Relaxed structures: Zr2Ni12Si7

In Zr2Ni12Si7, one Si atom in 14 (6-fold site) was replaced by Cu, Zn or Ga. All runs used one cell of 42 atoms, in which the atoms and the lattice relaxed.

Cu substituting for Si (6-fold site) in Zr2Ni12Si7 (P-3), 1 in 14, relaxed in r2SCAN:
{"group": "P-3", "cell": {"a": 9.171, "c": 7.066}, "sites": [["Cu", "1a", 0, 0, 0], ["Ni", "6g", 0.0546, 0.4386, 0.3753], ["Ni", "6g", 0.0562, 0.4387, 0.8739], ["Ni", "6g", 0.1136, 0.2628, 0.623], ["Ni", "6g", 0.1208, 0.2749, 0.1291], ["Si", "1b", 0, 0, 0.5], ["Si", "6g", 0.1178, 0.7129, 0.8753], ["Si", "6g", 0.12, 0.7105, 0.3767], ["Zr", "2d", "1/3", "2/3", 0.1252], ["Zr", "2d", "1/3", "2/3", 0.6284]]}

Cu substituting for Si (6-fold site) in Zr2Ni12Si7 (P-3), 1 in 14, relaxed in PBEsol:
{"group": "P-3", "cell": {"a": 9.151, "c": 7.028}, "sites": [["Cu", "1a", 0, 0, 0], ["Ni", "6g", 0.0546, 0.4385, 0.3754], ["Ni", "6g", 0.0562, 0.4387, 0.874], ["Ni", "6g", 0.1134, 0.2623, 0.6244], ["Ni", "6g", 0.1201, 0.2734, 0.1301], ["Si", "1b", 0, 0, 0.5], ["Si", "6g", 0.1185, 0.7129, 0.8759], ["Si", "6g", 0.1208, 0.7108, 0.3771], ["Zr", "2d", "1/3", "2/3", 0.1257], ["Zr", "2d", "1/3", "2/3", 0.6285]]}

Cu substituting for Si (6-fold site) in Zr2Ni12Si7 (P-3), 1 in 14, relaxed in r2SCAN+rVV10:
{"group": "P-3", "cell": {"a": 9.149, "c": 7.044}, "sites": [["Cu", "1a", 0, 0, 0], ["Ni", "6g", 0.0546, 0.6161, 0.6247], ["Ni", "6g", 0.0561, 0.6175, 0.126], ["Ni", "6g", 0.1135, 0.8509, 0.3765], ["Ni", "6g", 0.1204, 0.8464, 0.8705], ["Si", "1b", 0, 0, 0.5], ["Si", "6g", 0.1179, 0.4049, 0.1245], ["Si", "6g", 0.1201, 0.4096, 0.6232], ["Zr", "2d", "1/3", "2/3", 0.3715], ["Zr", "2d", "1/3", "2/3", 0.8747]]}

Cu substituting for Si (6-fold site) in Zr2Ni12Si7 (P-3), 1 in 14, relaxed in HSE06:
{"group": "P-3", "cell": {"a": 9.222, "c": 6.942}, "sites": [["Cu", "1a", 0, 0, 0], ["Ni", "6g", 0.0564, 0.4404, 0.3761], ["Ni", "6g", 0.0578, 0.4404, 0.8735], ["Ni", "6g", 0.1113, 0.2608, 0.6235], ["Ni", "6g", 0.1203, 0.2764, 0.1301], ["Si", "1b", 0, 0, 0.5], ["Si", "6g", 0.1172, 0.7133, 0.8754], ["Si", "6g", 0.1198, 0.7111, 0.3774], ["Zr", "2d", "1/3", "2/3", 0.1256], ["Zr", "2d", "1/3", "2/3", 0.629]]}

Zn substituting for Si (6-fold site) in Zr2Ni12Si7 (P-3), 1 in 14, relaxed in r2SCAN:
{"group": "P-3", "cell": {"a": 9.181, "c": 7.065}, "sites": [["Ni", "6g", 0.055, 0.4385, 0.3753], ["Ni", "6g", 0.056, 0.4386, 0.8736], ["Ni", "6g", 0.1133, 0.2624, 0.6233], ["Ni", "6g", 0.1202, 0.2757, 0.1278], ["Si", "1b", 0, 0, 0.5], ["Si", "6g", 0.1185, 0.712, 0.8748], ["Si", "6g", 0.1199, 0.7104, 0.3767], ["Zn", "1a", 0, 0, 0], ["Zr", "2d", "1/3", "2/3", 0.1255], ["Zr", "2d", "1/3", "2/3", 0.6277]]}

Zn substituting for Si (6-fold site) in Zr2Ni12Si7 (P-3), 1 in 14, relaxed in PBEsol:
{"group": "P-3", "cell": {"a": 9.159, "c": 7.032}, "sites": [["Ni", "6g", 0.0549, 0.6164, 0.6245], ["Ni", "6g", 0.0558, 0.6173, 0.1263], ["Ni", "6g", 0.1131, 0.8511, 0.3753], ["Ni", "6g", 0.1196, 0.845, 0.8711], ["Si", "1b", 0, 0, 0.5], ["Si", "6g", 0.1193, 0.4072, 0.1246], ["Si", "6g", 0.1206, 0.4099, 0.6227], ["Zn", "1a", 0, 0, 0], ["Zr", "2d", "1/3", "2/3", 0.3722], ["Zr", "2d", "1/3", "2/3", 0.8741]]}

Zn substituting for Si (6-fold site) in Zr2Ni12Si7 (P-3), 1 in 14, relaxed in r2SCAN+rVV10:
{"group": "P-3", "cell": {"a": 9.158, "c": 7.045}, "sites": [["Ni", "6g", 0.0549, 0.4384, 0.3754], ["Ni", "6g", 0.0559, 0.4385, 0.8737], ["Ni", "6g", 0.1132, 0.2621, 0.6238], ["Ni", "6g", 0.1199, 0.2748, 0.1283], ["Si", "1b", 0, 0, 0.5], ["Si", "6g", 0.1186, 0.7121, 0.875], ["Si", "6g", 0.12, 0.7105, 0.3769], ["Zn", "1a", 0, 0, 0], ["Zr", "2d", "1/3", "2/3", 0.1256], ["Zr", "2d", "1/3", "2/3", 0.6277]]}

Zn substituting for Si (6-fold site) in Zr2Ni12Si7 (P-3), 1 in 14, relaxed in HSE06:
{"group": "P-3", "cell": {"a": 9.216, "c": 6.963}, "sites": [["Ni", "6g", 0.0565, 0.6162, 0.6241], ["Ni", "6g", 0.0573, 0.6172, 0.1267], ["Ni", "6g", 0.1107, 0.8503, 0.376], ["Ni", "6g", 0.1191, 0.8429, 0.8714], ["Si", "1b", 0, 0, 0.5], ["Si", "6g", 0.1181, 0.4056, 0.125], ["Si", "6g", 0.1199, 0.4088, 0.6226], ["Zn", "1a", 0, 0, 0], ["Zr", "2d", "1/3", "2/3", 0.3715], ["Zr", "2d", "1/3", "2/3", 0.8739]]}

Ga substituting for Si (6-fold site) in Zr2Ni12Si7 (P-3), 1 in 14, relaxed in r2SCAN:
{"group": "P-3", "cell": {"a": 9.177, "c": 7.075}, "sites": [["Ga", "1a", 0, 0, 0], ["Ni", "6g", 0.0552, 0.617, 0.625], ["Ni", "6g", 0.0558, 0.6176, 0.1265], ["Ni", "6g", 0.1135, 0.8514, 0.3762], ["Ni", "6g", 0.1187, 0.8455, 0.8735], ["Si", "1b", 0, 0, 0.5], ["Si", "6g", 0.119, 0.408, 0.1253], ["Si", "6g", 0.1196, 0.4092, 0.6235], ["Zr", "2d", "1/3", "2/3", 0.3729], ["Zr", "2d", "1/3", "2/3", 0.8739]]}

Ga substituting for Si (6-fold site) in Zr2Ni12Si7 (P-3), 1 in 14, relaxed in PBEsol:
{"group": "P-3", "cell": {"a": 9.157, "c": 7.038}, "sites": [["Ga", "1a", 0, 0, 0], ["Ni", "6g", 0.0552, 0.6169, 0.6248], ["Ni", "6g", 0.0557, 0.6175, 0.1263], ["Ni", "6g", 0.1133, 0.8516, 0.3748], ["Ni", "6g", 0.1183, 0.8458, 0.8723], ["Si", "1b", 0, 0, 0.5], ["Si", "6g", 0.1198, 0.4087, 0.1248], ["Si", "6g", 0.1203, 0.4097, 0.623], ["Zr", "2d", "1/3", "2/3", 0.3727], ["Zr", "2d", "1/3", "2/3", 0.8736]]}

Ga substituting for Si (6-fold site) in Zr2Ni12Si7 (P-3), 1 in 14, relaxed in r2SCAN+rVV10:
{"group": "P-3", "cell": {"a": 9.156, "c": 7.052}, "sites": [["Ga", "1a", 0, 0, 0], ["Ni", "6g", 0.0552, 0.4382, 0.3751], ["Ni", "6g", 0.0557, 0.4382, 0.8737], ["Ni", "6g", 0.1134, 0.2618, 0.6243], ["Ni", "6g", 0.1185, 0.2726, 0.1269], ["Si", "1b", 0, 0, 0.5], ["Si", "6g", 0.1191, 0.7111, 0.8749], ["Si", "6g", 0.1197, 0.7105, 0.3766], ["Zr", "2d", "1/3", "2/3", 0.1262], ["Zr", "2d", "1/3", "2/3", 0.6272]]}

Ga substituting for Si (6-fold site) in Zr2Ni12Si7 (P-3), 1 in 14, relaxed in HSE06:
{"group": "P-3", "cell": {"a": 9.222, "c": 6.95}, "sites": [["Ga", "1a", 0, 0, 0], ["Ni", "6g", 0.0567, 0.6167, 0.6245], ["Ni", "6g", 0.0572, 0.6173, 0.1267], ["Ni", "6g", 0.1108, 0.8506, 0.3755], ["Ni", "6g", 0.1168, 0.8443, 0.873], ["Si", "1b", 0, 0, 0.5], ["Si", "6g", 0.1189, 0.4074, 0.1251], ["Si", "6g", 0.1197, 0.4084, 0.623], ["Zr", "2d", "1/3", "2/3", 0.3719], ["Zr", "2d", "1/3", "2/3", 0.873]]}
